CaSiN2 (P4/nmm)

CaSiN2 was built from CaTiN2 (Pmmn) by replacing Ti by Zr, then replacing Zr by Si.

Structure relaxed by HSE06 in the program VASP. Also run on that structure: SCAN (GPAW). Relaxed separately: r2SCAN (VASP) and the machine-learned potential MACE-MPA-0.

Computing times, on virtual CPUs of a shared Intel Xeon server
Method | k-points | One run
HSE06 (VASP) | 4×4×2 | not given
r2SCAN (VASP) | 7×7×4 | not given
SCAN (GPAW) | 7×7×4 | 6.2 min on 2 CPUs
MGGAC (VASP) | 7×7×4 | not given
r2SCANh (VASP) | 4×4×2 | not given
MACE-MPA-0 | n/a | under 1 s on 1 CPU
One run is the wall time to compute the 8-atom cell from scratch, at fixed geometry with those k-points, plus any analysis of its bands, orbitals and charges, which differs between methods. Semilocal runs correct the energies, forces and stresses of HSE06 (VASP) for a coarse k-mesh, and a single run's time leaves them out.

A machine-learned potential finds that this structure, once disturbed, distorts and gains at least 245 meV per atom. Optical values are for the mean permittivity over polarisations, from direct transitions, broadened by 0.1 eV or more, and lack excitons, local fields and phonons. They have a k-mesh of their own (18×18×10), which can leave them a few per cent off. For HSE06 they come from its own bands, often on a coarser mesh. The onset of absorption is not the band gap. In tests on known crystals, it was typically 23% too low in PBEsol and 8% too low in r2SCAN, but 9% too high with the hybrid HSE06. In tests on transparent crystals, the index at 589 nm was typically 11% too high in PBEsol and 6% too high in r2SCAN, and 3 or 4% off with the hybrid HSE06. In tests on known crystals, the index and extinction at 193 nm were typically 0.1 off, and at times 0.6. A method whose gap is too narrow can find absorption in a crystal that is really transparent at that wavelength. The HSE06 k-mesh is coarse, which can put its gap about 0.05 eV off.

The crystal is tetragonal, P4/nmm (No. 129, origin choice 1), with a = 3.517 Å, c = 7.405 Å. Its sites are N 2c (1/2, 0, 0.175), 2b (0, 0, 1/2); Ca 2c (0, 1/2, 0.149); Si 2c (1/2, 0, 0.404). Ca has 5 N at 2.40 to 2.49 Å; Si has 5 N at 1.69 to 1.90 Å.

Band gap (eV): HSE06 gives 1.61, r2SCAN gives 0.91, SCAN gives 0.98
Formation energy (eV/atom): HSE06 gives −1.077, r2SCAN gives −1.206, MACE-MPA-0 gives −1.026
Volume per atom (Å³): HSE06 gives 11.45, r2SCAN gives 11.51, MACE-MPA-0 gives 11.82
Onset of strong absorption (10 per μm), in eV: HSE06 gives 4.56, r2SCAN gives 3.70
Reflectance at 589 nm (%): HSE06 gives 14.2, r2SCAN gives 15.9
Refractive index at 589 nm: HSE06 gives 2.21, r2SCAN gives 2.33
Extinction coefficient at 193 nm: HSE06 gives 0.62, r2SCAN gives 0.88

In HSE06 the gap is indirect; the conduction edge is mainly Si s and Si p. Local-orbital AM05 in the program SIESTA disagrees on the band gap, giving 0.24 eV. PBEsol in the program VASP disagrees on the band gap, giving 0.33 eV.

A sample of this composition has been made, with a cell that fits Pbca (Gál et al., 2004).

At 0 K, PBEsol in the program VASP finds it unstable against strain.